Relaxed structures: Y4ZnAl

Films of Y4ZnAl were cut with (110) or (101) faces. Each has the bulk's composition, and bare surfaces. The in-plane lattice was held at the bulk's, and all atoms relaxed.

Y4ZnAl (P4/mmm), relaxed in PBEsol (GPAW):
{"group": "P4/mmm", "cell": {"a": 3.512, "c": 12.428}, "sites": [["Al", "1d", 0.5, 0.5, 0.5], ["Y", "2g", 0, 0, 0.3496], ["Y", "2h", 0.5, 0.5, 0.1391], ["Zn", "1a", 0, 0, 0]]}

The (110) surface of Y4ZnAl (P4/mmm), 9.9 Å film, relaxed in r2SCAN (VASP):
24
Lattice="12.7104 0 0 0 5.0379 0 0 0 20.4494" pbc="T T F"
Al 6.355 0 6.311
Y 1.746 0 6.534
Y 10.965 0 6.534
Zn 0 2.519 6.458
Y 4.598 2.519 6.533
Y 8.113 2.519 6.533
Y 4.45 0 8.899
Y 8.261 0 8.899
Y 1.793 2.519 8.911
Y 10.917 2.519 8.911
Zn 0 0 9.057
Al 6.355 2.519 9.115
Al 6.355 0 11.334
Zn 0 2.519 11.392
Y 1.793 0 11.538
Y 10.917 0 11.538
Y 4.45 2.519 11.55
Y 8.261 2.519 11.55
Y 4.598 0 13.917
Y 8.113 0 13.917
Y 1.746 2.519 13.916
Y 10.965 2.519 13.916
Zn 0 0 13.991
Al 6.355 2.519 14.138

The (110) surface of Y4ZnAl (P4/mmm), 9.9 Å film, relaxed in PBEsol (GPAW):
24
Lattice="12.4279 0 0 0 4.9662 0 0 0 20.4494" pbc="T T F"
Al 6.214 0 6.424
Zn 0 2.483 6.545
Y 1.723 0 6.583
Y 10.705 0 6.583
Y 4.463 2.483 6.589
Y 7.965 2.483 6.589
Y 4.312 0 8.933
Y 8.116 0 8.933
Y 1.799 2.483 8.944
Y 10.629 2.483 8.944
Zn 0 0 9.046
Al 6.214 2.483 9.123
Al 6.214 0 11.326
Zn 0 2.483 11.403
Y 1.799 0 11.505
Y 10.629 0 11.505
Y 4.312 2.483 11.516
Y 8.116 2.483 11.516
Zn 0 0 13.905
Y 4.463 0 13.861
Y 7.965 0 13.861
Y 1.723 2.483 13.867
Y 10.705 2.483 13.867
Al 6.214 2.483 14.026

The (101) surface of Y4ZnAl (P4/mmm), 10.1 Å film, relaxed in r2SCAN (VASP):
18
Lattice="13.2001 0 0 0 3.5623 0 0 0 22.1979" pbc="T T F"
Y 7.653 0 6.559
Y 1.339 1.781 6.6
Al 5.425 1.781 7.529
Zn 12.386 0 7.676
Y 10.064 1.781 8.805
Y 3.33 0 8.911
Y 6.929 0 9.799
Y 0.24 1.781 9.902
Zn 11.248 0 11.099
Al 4.648 1.781 11.099
Y 9.056 1.781 12.295
Y 2.367 0 12.398
Y 5.966 0 13.287
Y 12.432 1.781 13.393
Zn 10.11 0 14.522
Al 3.871 1.781 14.669
Y 1.643 0 15.639
Y 7.957 1.781 15.598

The (101) surface of Y4ZnAl (P4/mmm), 10.1 Å film, relaxed in PBEsol (GPAW):
18
Lattice="12.9145 0 0 0 3.5116 0 0 0 22.1979" pbc="T T F"
Y 7.563 0 6.686
Y 1.322 1.756 6.681
Zn 12.087 0 7.71
Al 5.334 1.756 7.675
Y 9.833 1.756 8.861
Y 3.204 0 8.952
Y 6.878 0 9.885
Y 0.282 1.756 9.912
Zn 11.005 0 11.099
Al 4.547 1.756 11.099
Y 2.216 0 12.312
Y 8.812 1.756 12.286
Y 5.891 0 13.246
Y 12.176 1.756 13.337
Zn 9.922 0 14.488
Al 3.761 1.756 14.523
Y 1.532 0 15.512
Y 7.772 1.756 15.516
